Relaxed structures: Zr4VC2N3

One point defect at a time was put into Zr4VC2N3: C vacancy (site 1 of 2); Zr vacancy (site 4 of 4). The perfect cell has 30 atoms. Its lattice was held, and the atoms relaxed.

Zr4VC2N3 (Imm2), relaxed in r2SCAN:
{"group": "Imm2", "cell": {"a": 3.24, "b": 4.525, "c": 16.129}, "sites": [["C", "2a", 0, 0, 0.4004], ["C", "2a", 0, 0, 0.8072], ["N", "2a", 0, 0, 0.0019], ["N", "2a", 0, 0, 0.1968], ["N", "2a", 0, 0, 0.5997], ["V", "2b", 0, 0.5, 0.3921], ["Zr", "2b", 0, 0.5, 0.2047], ["Zr", "2b", 0, 0.5, 0.5978], ["Zr", "2b", 0, 0.5, 0.8037], ["Zr", "2b", 0, 0.5, 0.9956]]}

Zr4VC2N3 (Imm2), relaxed in PBEsol:
{"group": "Imm2", "cell": {"a": 3.21, "b": 4.492, "c": 15.959}, "sites": [["C", "2a", 0, 0, 0.4002], ["C", "2a", 0, 0, 0.8082], ["N", "2a", 0, 0, 0.1976], ["N", "2a", 0, 0, 0.5997], ["N", "2a", 0, 0, 0.9991], ["V", "2b", 0, 0.5, 0.3945], ["Zr", "2b", 0, 0.5, 0.2039], ["Zr", "2b", 0, 0.5, 0.5977], ["Zr", "2b", 0, 0.5, 0.8027], ["Zr", "2b", 0, 0.5, 0.9965]]}

A neutral C vacancy (site 1 of 2) in Zr4VC2N3 (Imm2), 30-atom cell, relaxed in r2SCAN:
29
Lattice="3.2401 4.5248 0 6.4803 -4.5248 0 -1.6201 -2.2624 -8.0645" pbc="T T T"
N 1.621 -2.242 -8.018
N 1.619 2.242 -8.018
N 6.444 -4.527 -6.476
Zr 0 -2.262 -6.47
Zr 3.283 -2.268 -6.538
Zr 6.437 -2.257 -6.538
N 3.276 0.002 -6.476
N 3.24 -4.525 -6.45
N 1.666 -2.26 -4.871
N 4.86 -2.262 -4.882
N 8.055 -2.265 -4.871
Zr 1.62 0 -4.795
Zr 4.859 -4.523 -4.731
Zr 4.861 -0.002 -4.731
Zr 6.496 -2.283 -3.219
Zr 3.224 -2.241 -3.219
Zr 3.24 2.262 -3.161
C 6.474 -4.53 -3.09
C 3.247 0.005 -3.09
C 6.48 0 -3.102
V 1.62 0 -1.802
V 7.916 -0.197 -1.647
V 5.044 0.197 -1.647
C 1.598 2.215 -1.608
C 4.883 2.31 -1.608
N 6.48 0 -0.087
Zr 3.24 2.262 -0.065
Zr 6.494 -2.302 -0.041
Zr 3.227 -2.223 -0.041

A neutral C vacancy (site 1 of 2) in Zr4VC2N3 (Imm2), 30-atom cell, relaxed in PBEsol:
29
Lattice="3.2104 4.4915 0 6.4208 -4.4915 0 -1.6052 -2.2458 -7.9797" pbc="T T T"
Zr 3.251 -2.248 -6.466
Zr 6.38 -2.244 -6.466
N 3.21 -4.492 -6.382
N 6.386 -4.493 -6.409
Zr 0 -2.246 -6.407
N 3.245 0.001 -6.409
N 1.648 -2.245 -4.81
N 4.816 -2.246 -4.82
N 7.983 -2.247 -4.81
Zr 1.605 0 -4.753
Zr 4.812 -4.491 -4.691
Zr 4.819 0 -4.691
Zr 6.438 -2.261 -3.193
Zr 3.193 -2.23 -3.193
Zr 3.21 2.246 -3.143
C 6.411 -4.494 -3.044
C 3.22 0.003 -3.044
C 6.421 0 -3.048
V 1.605 0 -1.731
V 7.888 -0.207 -1.614
V 4.953 0.207 -1.614
C 1.585 2.201 -1.595
C 4.836 2.29 -1.595
N 6.421 0 -0.109
Zr 3.21 2.246 -0.054
Zr 6.434 -2.278 -0.028
Zr 3.197 -2.214 -0.028
N 3.218 0.014 -0.008
N 3.203 4.477 -0.008

A neutral Zr vacancy (site 4 of 4) in Zr4VC2N3 (Imm2), 30-atom cell, relaxed in r2SCAN:
29
Lattice="3.2401 4.5248 0 6.4803 -4.5248 0 -1.6201 -2.2624 -8.0645" pbc="T T T"
N 1.62 -2.262 -8.004
N 3.259 -4.393 -6.454
Zr -0.053 -2.271 -6.496
Zr 3.293 -2.254 -6.496
N -0.019 -0.132 -6.454
N 3.24 0 -6.447
N 1.62 -2.262 -4.888
Zr 4.86 -4.525 -4.826
N 4.762 -2.25 -4.81
Zr 1.587 0.041 -4.78
Zr 4.893 -0.041 -4.78
N 1.718 2.25 -4.81
Zr 6.48 -2.262 -3.204
C 6.472 -4.521 -3.141
Zr 3.23 -2.257 -3.149
C 3.24 0 -3.115
C 6.488 -0.004 -3.141
Zr 3.251 2.257 -3.149
V 1.583 -0.011 -1.703
V 4.897 0.011 -1.703
V 8.1 0 -1.747
C 4.874 -2.304 -1.599
C 8.087 -2.221 -1.599
C 4.86 2.262 -1.571
N 0.161 -0.004 -0.107
N 6.319 0.004 -0.107
Zr 6.48 -2.262 -0.019
Zr 6.533 2.189 -0.025
Zr 3.187 2.336 -0.025

A neutral Zr vacancy (site 4 of 4) in Zr4VC2N3 (Imm2), 30-atom cell, relaxed in PBEsol:
29
Lattice="3.2104 4.4915 0 6.4208 -4.4915 0 -1.6052 -2.2458 -7.9797" pbc="T T T"
N 1.605 -2.246 -7.969
N 3.226 -4.377 -6.385
Zr -0.057 -2.259 -6.428
Zr 3.268 -2.232 -6.428
N -0.015 -0.114 -6.385
N 3.21 0 -6.383
Zr 4.816 -4.492 -4.781
N 1.605 -2.246 -4.836
N 4.731 -2.24 -4.766
N 1.69 2.24 -4.766
Zr 1.575 0.033 -4.74
Zr 4.846 -0.033 -4.74
Zr 6.421 -2.246 -3.183
C 6.415 -4.486 -3.088
Zr 3.197 -2.246 -3.125
C 3.21 0 -3.075
C 6.427 -0.005 -3.088
Zr 3.223 2.246 -3.125
V 1.598 0.007 -1.668
V 4.823 -0.007 -1.668
V 8.026 0 -1.692
C 4.829 -2.275 -1.588
C 8.013 -2.216 -1.588
C 4.816 2.246 -1.557
N 0.127 0.001 -0.11
N 6.294 -0.001 -0.11
Zr 6.421 -2.246 -0.011
Zr 6.47 2.177 -0.016
Zr 3.161 2.314 -0.016
